Relaxed structures: YScAlN3

In YScAlN3, every Al atom was replaced by B, Ga or In. Each began in the structure of YScAlN3, and the atoms and the lattice relaxed within its symmetry.

YScGaN3 (I4mm), held on the lattice of YScAlN3, relaxed in PBEsol (Quantum ESPRESSO):
{"group": "I4mm", "cell": {"a": 3.233, "c": 13.38}, "sites": [["Ga", "2a", 0, 0, 0.3413], ["N", "2a", 0, 0, 0.1613], ["N", "2a", 0, 0, 0.4912], ["N", "2a", 0, 0, 0.8385], ["Sc", "2a", 0, 0, 0.9961], ["Y", "2a", 0, 0, 0.6716]]}
